Relaxed structures: GaAl2N3

Biaxial strain was applied to GaAl2N3 in the (001) plane. Positive strain is tensile. The atoms and the rest of the lattice relaxed, so that the only stress is the imposed one.

GaAl2N3 (I4/mmm), -1.6% biaxial strain in the (001) plane, relaxed in LDA (SIESTA):
{"group": "I4/mmm", "cell": {"a": 2.841, "c": 12.425}, "sites": [["Al", "4e", 0, 0, 0.1678], ["Ga", "2b", 0, 0, 0.5], ["N", "2a", 0, 0, 0], ["N", "4e", 0, 0, 0.3305]]}

GaAl2N3 (I4/mmm), -0.8% biaxial strain in the (001) plane, relaxed in LDA (SIESTA):
{"group": "I4/mmm", "cell": {"a": 2.865, "c": 12.343}, "sites": [["Al", "4e", 0, 0, 0.1676], ["Ga", "2b", 0, 0, 0.5], ["N", "2a", 0, 0, 0], ["N", "4e", 0, 0, 0.3305]]}

GaAl2N3 (I4/mmm), +0.8% biaxial strain in the (001) plane, relaxed in r2SCAN (VASP):
{"group": "I4/mmm", "cell": {"a": 2.924, "c": 12.238}, "sites": [["Al", "4e", 0, 0, 0.1675], ["Ga", "2b", 0, 0, 0.5], ["N", "2a", 0, 0, 0], ["N", "4e", 0, 0, 0.3305]]}

GaAl2N3 (I4/mmm), +0.8% biaxial strain in the (001) plane, relaxed in PBEsol (Quantum ESPRESSO):
{"group": "I4/mmm", "cell": {"a": 2.927, "c": 12.258}, "sites": [["Al", "4e", 0, 0, 0.1673], ["Ga", "2b", 0, 0, 0.5], ["N", "2a", 0, 0, 0], ["N", "4e", 0, 0, 0.3307]]}

GaAl2N3 (I4/mmm), +0.8% biaxial strain in the (001) plane, relaxed in LDA (SIESTA):
{"group": "I4/mmm", "cell": {"a": 2.911, "c": 12.191}, "sites": [["Al", "4e", 0, 0, 0.1673], ["Ga", "2b", 0, 0, 0.5], ["N", "2a", 0, 0, 0], ["N", "4e", 0, 0, 0.3306]]}

GaAl2N3 (I4/mmm), +1.6% biaxial strain in the (001) plane, relaxed in r2SCAN (VASP):
{"group": "I4/mmm", "cell": {"a": 2.947, "c": 12.159}, "sites": [["Al", "4e", 0, 0, 0.1674], ["Ga", "2b", 0, 0, 0.5], ["N", "2a", 0, 0, 0], ["N", "4e", 0, 0, 0.3306]]}

GaAl2N3 (I4/mmm), +1.6% biaxial strain in the (001) plane, relaxed in PBEsol (Quantum ESPRESSO):
{"group": "I4/mmm", "cell": {"a": 2.95, "c": 12.182}, "sites": [["Al", "4e", 0, 0, 0.1672], ["Ga", "2b", 0, 0, 0.5], ["N", "2a", 0, 0, 0], ["N", "4e", 0, 0, 0.3308]]}

GaAl2N3 (I4/mmm), +1.6% biaxial strain in the (001) plane, relaxed in LDA (SIESTA):
{"group": "I4/mmm", "cell": {"a": 2.934, "c": 12.121}, "sites": [["Al", "4e", 0, 0, 0.1672], ["Ga", "2b", 0, 0, 0.5], ["N", "2a", 0, 0, 0], ["N", "4e", 0, 0, 0.3307]]}

GaAl2N3 (I4/mmm), +1.6% biaxial strain in the (001) plane, other dimensions held, relaxed in r2SCAN (VASP):
{"group": "I4/mmm", "cell": {"a": 2.947, "c": 12.321}, "sites": [["Al", "4e", 0, 0, 0.1676], ["Ga", "2b", 0, 0, 0.5], ["N", "2a", 0, 0, 0], ["N", "4e", 0, 0, 0.3305]]}

GaAl2N3 (I4/mmm), +1.6% biaxial strain in the (001) plane, other dimensions held, relaxed in PBEsol (Quantum ESPRESSO):
{"group": "I4/mmm", "cell": {"a": 2.95, "c": 12.337}, "sites": [["Al", "4e", 0, 0, 0.1673], ["Ga", "2b", 0, 0, 0.5], ["N", "2a", 0, 0, 0], ["N", "4e", 0, 0, 0.3307]]}

GaAl2N3 (I4/mmm), +1.6% biaxial strain in the (001) plane, other dimensions held, relaxed in LDA (SIESTA):
{"group": "I4/mmm", "cell": {"a": 2.934, "c": 12.265}, "sites": [["Al", "4e", 0, 0, 0.1673], ["Ga", "2b", 0, 0, 0.5], ["N", "2a", 0, 0, 0], ["N", "4e", 0, 0, 0.3306]]}
